Relaxed structures: Cs2LiSbI6

Biaxial strain was applied to Cs2LiSbI6 in the (001) plane. Positive strain is tensile. Indices refer to the conventional cell of the ordered crystal (Fm-3m). The atoms and the rest of the lattice relaxed, so that the only stress is the imposed one.

Cs2LiSbI6 (Fm-3m), unstable to distortion according to a learned potential, relaxed in PBEsol (our DFT code):
{"group": "Fm-3m", "cell": {"a": 11.787}, "sites": [["Cs", "8c", 0.25, 0.25, 0.25], ["I", "24e", 0, 0, 0.2531], ["Li", "4b", 0, 0, 0.5], ["Sb", "4a", 0, 0, 0]]}

Cs2LiSbI6 (Fm-3m), unstable to distortion according to a learned potential, relaxed in LDA (VASP):
{"group": "Fm-3m", "cell": {"a": 11.588}, "sites": [["Cs", "8c", 0.25, 0.25, 0.25], ["I", "24e", 0, 0, 0.2551], ["Li", "4b", 0, 0, 0.5], ["Sb", "4a", 0, 0, 0]]}

Cs2LiSbI6 (Fm-3m), -1.5% biaxial strain in the (001) plane, relaxed in PBEsol (our DFT code):
{"group": "I4/mmm", "cell": {"a": 8.21, "c": 11.911}, "sites": [["Cs", "4d", 0, 0.5, 0.25], ["I", "4e", 0, 0, 0.2508], ["I", "8h", 0.2447, 0.2447, 0.5], ["Li", "2b", 0, 0, 0.5], ["Sb", "2a", 0, 0, 0]]}

Cs2LiSbI6 (Fm-3m), -1.5% biaxial strain in the (001) plane, relaxed in r2SCAN (our DFT code):
{"group": "I4/mmm", "cell": {"a": 8.364, "c": 12.161}, "sites": [["Cs", "4d", 0, 0.5, 0.25], ["I", "4e", 0, 0, 0.2483], ["I", "8h", 0.2465, 0.2465, 0.5], ["Li", "2b", 0, 0, 0.5], ["Sb", "2a", 0, 0, 0]]}

Cs2LiSbI6 (Fm-3m), -0.75% biaxial strain in the (001) plane, relaxed in PBEsol (our DFT code):
{"group": "I4/mmm", "cell": {"a": 8.273, "c": 11.848}, "sites": [["Cs", "4d", 0, 0.5, 0.25], ["I", "4e", 0, 0, 0.252], ["I", "8h", 0.2458, 0.2458, 0.5], ["Li", "2b", 0, 0, 0.5], ["Sb", "2a", 0, 0, 0]]}

Cs2LiSbI6 (Fm-3m), -0.75% biaxial strain in the (001) plane, relaxed in r2SCAN (our DFT code):
{"group": "I4/mmm", "cell": {"a": 8.428, "c": 12.085}, "sites": [["Cs", "4d", 0, 0.5, 0.25], ["I", "4e", 0, 0, 0.2497], ["I", "8h", 0.2477, 0.2477, 0.5], ["Li", "2b", 0, 0, 0.5], ["Sb", "2a", 0, 0, 0]]}

Cs2LiSbI6 (Fm-3m), +0.75% biaxial strain in the (001) plane, relaxed in PBEsol (our DFT code):
{"group": "I4/mmm", "cell": {"a": 8.398, "c": 11.727}, "sites": [["Cs", "4d", 0, 0.5, 0.25], ["I", "4e", 0, 0, 0.2542], ["I", "8h", 0.2481, 0.2481, 0.5], ["Li", "2b", 0, 0, 0.5], ["Sb", "2a", 0, 0, 0]]}

Cs2LiSbI6 (Fm-3m), +0.75% biaxial strain in the (001) plane, relaxed in r2SCAN (our DFT code):
{"group": "I4/mmm", "cell": {"a": 8.555, "c": 11.936}, "sites": [["Cs", "4d", 0, 0.5, 0.25], ["I", "4e", 0, 0, 0.2525], ["I", "8h", 0.2498, 0.2498, 0], ["Li", "2b", 0, 0, 0.5], ["Sb", "2a", 0, 0, 0]]}

Cs2LiSbI6 (Fm-3m), +1.5% biaxial strain in the (001) plane, relaxed in PBEsol (our DFT code):
{"group": "I4/mmm", "cell": {"a": 8.46, "c": 11.669}, "sites": [["Cs", "4d", 0, 0.5, 0.25], ["I", "4e", 0, 0, 0.2553], ["I", "8h", 0.2494, 0.2494, 0.5], ["Li", "2b", 0, 0, 0.5], ["Sb", "2a", 0, 0, 0]]}

Cs2LiSbI6 (Fm-3m), +1.5% biaxial strain in the (001) plane, relaxed in LDA (VASP):
{"group": "I4/mmm", "cell": {"a": 8.316, "c": 11.479}, "sites": [["Cs", "4d", 0, 0.5, 0.25], ["I", "4e", 0, 0, 0.257], ["I", "8h", 0.2471, 0.2471, 0.5], ["Li", "2b", 0, 0, 0.5], ["Sb", "2a", 0, 0, 0]]}

Cs2LiSbI6 (Fm-3m), +1.5% biaxial strain in the (001) plane, relaxed in r2SCAN (our DFT code):
{"group": "I4/mmm", "cell": {"a": 8.619, "c": 11.865}, "sites": [["Cs", "4d", 0, 0.5, 0.25], ["I", "4e", 0, 0, 0.2538], ["I", "8h", 0.2485, 0.2485, 0], ["Li", "2b", 0, 0, 0.5], ["Sb", "2a", 0, 0, 0]]}

Cs2LiSbI6 (Fm-3m), +1.5% biaxial strain in the (001) plane, other dimensions held, relaxed in PBEsol (our DFT code):
{"group": "I4/mmm", "cell": {"a": 8.46, "c": 11.788}, "sites": [["Cs", "4d", 0, 0.5, 0.25], ["I", "4e", 0, 0, 0.2537], ["I", "8h", 0.2492, 0.2492, 0.5], ["Li", "2b", 0, 0, 0.5], ["Sb", "2a", 0, 0, 0]]}

Cs2LiSbI6 (Fm-3m), +1.5% biaxial strain in the (001) plane, other dimensions held, relaxed in r2SCAN (our DFT code):
{"group": "I4/mmm", "cell": {"a": 8.619, "c": 12.009}, "sites": [["Cs", "4d", 0, 0.5, 0.25], ["I", "4e", 0, 0, 0.2518], ["I", "8h", 0.2488, 0.2488, 0], ["Li", "2b", 0, 0, 0.5], ["Sb", "2a", 0, 0, 0]]}
